Crystal record: GeSn6C (Amm2)

This crystal was built from GeSi6C (Amm2; itself made from Si by substitution) by replacing Si by Sn.

We optimised the atoms and lattice with plane-wave r2SCAN in VASP, keeping the symmetry. For comparison we relaxed it with PBEsol (VASP) and the machine-learned potential PET-MAD-S 1.6.

Computing times, on virtual CPUs of a shared Intel Xeon server
Method | k-points | One run
r2SCAN (VASP) | 8×5×5 | not given
PBEsol (VASP) | 8×5×5 | not given
SCAN (GPAW) | 8×5×5 | 3.8 min on 8 CPUs
MS0 (VASP) | 8×5×5 | not given
HSE06 (VASP) | 8×4×4 | not given
PET-MAD-S 1.6 | n/a | under 1 s on 1 CPU
One run is the wall time to compute the 8-atom cell from scratch, at fixed geometry with those k-points, plus any analysis of its bands, orbitals and charges, which differs between methods. HSE06 (VASP) takes its exact exchange from every second k-point along each axis.

A machine-learned potential finds that this structure, once disturbed, distorts and gains at least 5 meV per atom. The formation energy's elemental references include diamond-cubic C. Optical values are for the mean permittivity over polarisations, from direct transitions, broadened by 0.1 eV or more, and lack excitons, local fields and phonons. They have a k-mesh of their own (14×10×10), which can leave them a few per cent off. Free electrons have Gaussian fillings of 0.2 eV here, and an assumed damping of 0.1 eV. In tests on known metals, the reflectance of orange or red light was typically 5 points off, but up to 30 in coloured ones such as copper and gold. In tests on known crystals, the index and extinction at 193 nm were typically 0.1 off, and at times 0.6.

The crystal is orthorhombic, Amm2 (No. 38), with a = 4.273 Å, b = 8.585 Å, c = 12.360 Å. Its sites are C 2b (1/2, 0, 0.7482); Sn 2a (0, 0, 0.3698), 4d (0, 0.243, 0.0004), 2a (0, 0, 0.8426), 4e (1/2, 0.278, 0.1452); Ge 2b (1/2, 0, 0.2482).

Formation energy (eV/atom): r2SCAN gives 0.434, PBEsol gives 0.420, PET-MAD-S 1.6 gives 0.415
Volume per atom (Å³): r2SCAN gives 28.34, PBEsol gives 27.89, PET-MAD-S 1.6 gives 28.10
Reflectance at 589 nm (%): r2SCAN gives 39.4, PBEsol gives 43.9
Refractive index at 589 nm: r2SCAN gives 3.87, PBEsol gives 4.11
Extinction coefficient at 193 nm: r2SCAN gives 2.21, PBEsol gives 2.16
Bulk modulus (GPa): PET-MAD-S 1.6 gives 50

It has no band gap in r2SCAN, and the states at the Fermi level are mainly Sn p. It has none in HSE06 either. The tight-binding model GFN1-xTB has no result, as it relaxes the crystal to another structure.

At 0 K, PET-MAD-S 1.6 finds no imaginary vibration in a supercell of 16 atoms. In r2SCAN it is unstable against its elements.